Relaxed structures: LaSc5Al4

In LaSc5Al4, every Sc atom was replaced by Ti, Y or Zr. Each began in the structure of LaSc5Al4, and the atoms and the lattice relaxed within its symmetry.

LaSc5Al4 (P4/mmm), relaxed in PBEsol (our DFT code):
{"group": "P4/mmm", "cell": {"a": 3.338, "c": 18.58}, "sites": [["Al", "2g", 0, 0, 0.2267], ["Al", "2g", 0, 0, 0.4098], ["La", "1a", 0, 0, 0], ["Sc", "1d", 0.5, 0.5, 0.5], ["Sc", "2h", 0.5, 0.5, 0.1357], ["Sc", "2h", 0.5, 0.5, 0.3196]]}

LaTi5Al4 (P4/mmm), unstable to distortion according to a learned potential, relaxed in r2SCAN (VASP):
{"group": "P4/mmm", "cell": {"a": 3.32, "c": 16.24}, "sites": [["Al", "2g", 0, 0, 0.2297], ["Al", "2g", 0, 0, 0.4106], ["La", "1a", 0, 0, 0], ["Ti", "1d", 0.5, 0.5, 0.5], ["Ti", "2h", 0.5, 0.5, 0.1398], ["Ti", "2h", 0.5, 0.5, 0.3203]]}

LaY5Al4 (P4/mmm), relaxed in PBEsol (our DFT code):
{"group": "P4/mmm", "cell": {"a": 3.547, "c": 19.635}, "sites": [["Al", "2g", 0, 0, 0.2236], ["Al", "2g", 0, 0, 0.4085], ["La", "1a", 0, 0, 0], ["Y", "1d", 0.5, 0.5, 0.5], ["Y", "2h", 0.5, 0.5, 0.1326], ["Y", "2h", 0.5, 0.5, 0.3173]]}

LaZr5Al4 (P4/mmm), relaxed in r2SCAN (VASP):
{"group": "P4/mmm", "cell": {"a": 3.074, "c": 22.166}, "sites": [["Al", "2g", 0, 0, 0.2226], ["Al", "2g", 0, 0, 0.4075], ["La", "1a", 0, 0, 0], ["Zr", "1d", 0.5, 0.5, 0.5], ["Zr", "2h", 0.5, 0.5, 0.1326], ["Zr", "2h", 0.5, 0.5, 0.3149]]}

LaTi5Al4 (P4/mmm), held on the lattice of LaSc5Al4, spin-polarized, relaxed in PBEsol (our DFT code):
{"group": "P4/mmm", "cell": {"a": 3.338, "c": 18.58}, "sites": [["Al", "2g", 0, 0, 0.2421], ["Al", "2g", 0, 0, 0.4155], ["La", "1a", 0, 0, 0], ["Ti", "1d", 0.5, 0.5, 0.5], ["Ti", "2h", 0.5, 0.5, 0.1537], ["Ti", "2h", 0.5, 0.5, 0.3301]]}
